Crystal record: K2NaIBr2 (Immm)

K2NaIBr2 was built from K2NaI3 (Immm) by replacing 66.7% of the I by Br in an ordered pattern.

The geometry is from HSE06 (our DFT code, 420 eV cutoff) under symmetry constraints. Single-point runs followed with the hybrid DD-PBE0 (VASP). Values from r2SCAN (our DFT code) and the machine-learned potential PET-OMat-S follow a separate relaxation.

Computing times, on virtual CPUs of a shared AMD EPYC server
Method | k-points | One run
HSE06 (our DFT code) | 5×5×5 | 47 s on 2 CPUs
r2SCAN (our DFT code) | 5×5×5 | 30 s on 1 CPU
DD-PBE0 (VASP) | 3×3×3 | not given
PET-OMat-S | n/a | under 1 s on 1 CPU
One run is the wall time to compute the 6-atom cell from scratch, at fixed geometry with those k-points, plus any analysis of its bands, orbitals and charges, which differs between methods. One run of DD-PBE0 (VASP) leaves out the run for its permittivity.

Spin-orbit coupling is left out of the properties listed below, though the crystal holds I. The formation energy's elemental references include the Br2 molecule and the I2 molecule. DD-PBE0 is a dielectric-dependent global hybrid on PBE, whose share of exact exchange is 1/ε∞. By the cell's electronic permittivity in r2SCAN, 1/ε∞ is 37.9%.

The crystal is orthorhombic (Immm). Its primitive cell in extended XYZ format, in Å:
6
Lattice="-4.6657 0 0 0 6.5826 0 2.3329 -3.2913 -7.0401" pbc="T T T"
Na 0 0 0
K -2.333 3.291 -2.543
K 0 0 -4.498
I 0 3.291 0
Br 0 3.291 -4.909
Br -2.333 0 -2.131

K has 4 Br at 3.32 and 2 I at 3.45 Å; Na has 4 Br at 3.16 and 2 I at 3.29 Å.

At 0 K, HSE06 finds no imaginary vibration at the zone centre. Its HSE06 energy of mixing from K2NaI3 and K2NaBr3 in the Immm structure is +8 meV/atom.

Property | Method and value
Band gap (eV) | HSE06 gives 4.68, r2SCAN gives 4.32, DD-PBE0 gives 6.29
Formation energy (eV/atom) | HSE06 gives −1.762, r2SCAN gives −1.903, PET-OMat-S gives −1.691
Volume per atom (Å³) | HSE06 gives 36.04, r2SCAN gives 35.22, PET-OMat-S gives 36.75
Bulk modulus (GPa) | PET-OMat-S gives 13
Harmonic-mean electron mass (m_e) | r2SCAN gives 0.359
Harmonic-mean hole mass (m_e) | r2SCAN gives 1.29
Shear modulus (GPa) | PET-OMat-S gives 7
Debye temperature from elasticity (K) | PET-OMat-S gives 156

In HSE06 the gap is direct.